Li2InGaS4 (I-4)

Li2InGaS4 was derived from Ag2InGaS4 (I-4) by replacing Ag by Li.

How was it computed?
We optimised the atoms and lattice with plane-wave r2SCAN in our DFT code, keeping the symmetry. For comparison we relaxed it with the hybrid HSE06 (our DFT code) and PBEsol (our DFT code).

Computing times, on virtual CPUs of a shared AMD EPYC server
Method | k-points | One run
r2SCAN (our DFT code) | 6×6×6 | 58 s on 1 CPU
r2SCAN (VASP) | 6×6×6 | not given
PBEsol (our DFT code) | 6×6×6 | 42 s on 1 CPU
SCAN (GPAW) | 6×6×6 | not given
HLE17 (VASP) | 6×6×6 | not given
SCAN0 (VASP) | 3×3×3 | not given
HSE06 (our DFT code) | 3×3×3 | 42 s on 1 CPU
One run is the wall time to compute the 8-atom cell from scratch, at fixed geometry with those k-points, plus any analysis of its bands, orbitals and charges, which differs between methods. Semilocal runs correct the energies, forces and stresses of HSE06 (our DFT code) for a coarse k-mesh, and a single run's time leaves them out.

The formation energy's elemental references include the S8 molecule. The HSE06 k-mesh is coarse, which can put its gap about 0.1 eV off.

Where are the atoms?
The crystal is tetragonal (I-4). Its primitive cell in POSCAR format:
Li2InGaS4
1.0
-2.8198 2.8198 5.3795
2.8198 -2.8198 5.3795
2.8198 2.8198 -5.3795
S Ga Li In
4 1 2 1
Direct
0.3895 0.8979 0.0251
0.1021 0.1272 0.4916
0.8728 0.3644 0.9749
0.6356 0.6105 0.5084
0.75 0.25 0.5
0 0 0
0.25 0.75 0.5
0.5 0.5 0

Li has 4 S at 2.42 to 2.45 Å; In has 4 S at 2.47 Å; Ga has 4 S at 2.29 Å.

What does the calculation predict?
Property | r2SCAN | HSE06 | PBEsol
Band gap (eV) | 3.10 | 3.69 | 2.53
Formation energy (eV/atom) | −1.182 | −1.120 | −1.003
Volume per atom (Å³) | 21.39 | 21.40 | 21.04
Mean static permittivity | n/a | n/a | 8.0
Bulk modulus (GPa) | n/a | n/a | 43
Harmonic-mean electron mass (m_e) | 0.346 | 0.330 | 0.311

In r2SCAN the gap is direct; the valence edge is mainly S p; the conduction edge is mainly S s, In s and S p. HLE17 in the program VASP disagrees on the harmonic-mean electron mass, giving 0.589 m_e. SCAN0 typically makes a semiconductor's gap 0.7 eV too wide. The hybrid SCAN0 in the program VASP disagrees on the band gap, giving 4.64 eV.

What is known of its stability?
At 0 K, r2SCAN finds no imaginary vibration at the zone centre.